Relaxed structures: KBaHgSb

One point defect at a time was put into KBaHgSb: Ba-on-K antisite; Ba vacancy. The perfect cell has 32 atoms. Its lattice was held, and the atoms relaxed.

KBaHgSb (F-43m), relaxed in PBEsol+D3 (SIESTA):
{"group": "F-43m", "cell": {"a": 7.994}, "sites": [["Ba", "4b", 0, 0, 0.5], ["Hg", "4d", 0.25, 0.25, 0.75], ["K", "4a", 0, 0, 0], ["Sb", "4c", 0.25, 0.25, 0.25]]}

A neutral Ba-on-K antisite in KBaHgSb (F-43m), 32-atom cell, relaxed in r2SCAN (our DFT code):
{"group": "F-43m", "cell": {"a": 16.637}, "sites": [["Ba", "4a", 0, 0, 0], ["Ba", "4c", 0.25, 0.25, 0.25], ["Ba", "4d", 0.25, 0.25, 0.75], ["Ba", "24f", 0, 0, 0.2536], ["Hg", "16e", 0.1252, 0.1252, 0.6252], ["Hg", "16e", 0.1258, 0.1258, 0.1258], ["K", "4b", 0, 0, 0.5], ["K", "24g", 0, 0.25, 0.75], ["Sb", "16e", 0.1234, 0.1234, 0.8766], ["Sb", "16e", 0.1249, 0.1249, 0.3751]]}

A neutral Ba-on-K antisite in KBaHgSb (F-43m), 32-atom cell, relaxed in PBEsol (our DFT code):
{"group": "F-43m", "cell": {"a": 16.344}, "sites": [["Ba", "4a", 0, 0, 0], ["Ba", "4c", 0.25, 0.25, 0.25], ["Ba", "4d", 0.25, 0.25, 0.75], ["Ba", "24f", 0, 0, 0.2531], ["Hg", "16e", 0.1249, 0.1249, 0.6249], ["Hg", "16e", 0.1255, 0.1255, 0.1255], ["K", "4b", 0, 0, 0.5], ["K", "24g", 0.0001, 0.25, 0.75], ["Sb", "16e", 0.1236, 0.1236, 0.8763], ["Sb", "16e", 0.125, 0.125, 0.375]]}

A neutral Ba-on-K antisite in KBaHgSb (F-43m), 32-atom cell, relaxed in PBEsol+D3 (SIESTA):
{"group": "F-43m", "cell": {"a": 15.988}, "sites": [["Ba", "4a", 0, 0, 0], ["Ba", "4c", 0.25, 0.25, 0.25], ["Ba", "4d", 0.25, 0.25, 0.75], ["Ba", "24f", 0, 0, 0.2529], ["Hg", "16e", 0.1252, 0.1252, 0.6252], ["Hg", "16e", 0.126, 0.126, 0.126], ["K", "4b", 0, 0, 0.5], ["K", "24g", 0.0006, 0.25, 0.75], ["Sb", "16e", 0.1243, 0.1243, 0.8757], ["Sb", "16e", 0.1252, 0.1252, 0.3748]]}

A neutral Ba vacancy in KBaHgSb (F-43m), 32-atom cell, relaxed in r2SCAN (our DFT code):
{"group": "F-43m", "cell": {"a": 16.637}, "sites": [["Ba", "4c", 0.25, 0.25, 0.25], ["Ba", "24f", 0, 0, 0.2554], ["Hg", "16e", 0.1223, 0.1223, 0.1223], ["Hg", "16e", 0.1671, 0.1671, 0.6671], ["K", "4a", 0, 0, 0], ["K", "4b", 0, 0, 0.5], ["K", "24g", 0.001, 0.25, 0.25], ["Sb", "16e", 0.1247, 0.1247, 0.8753], ["Sb", "16e", 0.1255, 0.1255, 0.3745]]}

A neutral Ba vacancy in KBaHgSb (F-43m), 32-atom cell, relaxed in PBEsol (our DFT code):
{"group": "F-43m", "cell": {"a": 16.344}, "sites": [["Ba", "4c", 0.25, 0.25, 0.25], ["Ba", "24f", 0, 0, 0.2549], ["Hg", "16e", 0.1225, 0.1225, 0.1225], ["Hg", "16e", 0.1697, 0.1697, 0.6697], ["K", "4a", 0, 0, 0], ["K", "4b", 0, 0, 0.5], ["K", "24g", 0.0022, 0.25, 0.25], ["Sb", "16e", 0.126, 0.126, 0.374], ["Sb", "16e", 0.1274, 0.1274, 0.8726]]}

A neutral Ba vacancy in KBaHgSb (F-43m), 32-atom cell, relaxed in PBEsol+D3 (SIESTA):
{"group": "F-43m", "cell": {"a": 15.988}, "sites": [["Ba", "4c", 0.25, 0.25, 0.25], ["Ba", "24f", 0, 0, 0.2568], ["Hg", "16e", 0.122, 0.122, 0.122], ["Hg", "16e", 0.1685, 0.1685, 0.6685], ["K", "4a", 0, 0, 0], ["K", "4b", 0, 0, 0.5], ["K", "24g", 0.0013, 0.25, 0.25], ["Sb", "16e", 0.1255, 0.1255, 0.8745], ["Sb", "16e", 0.1267, 0.1267, 0.3733]]}
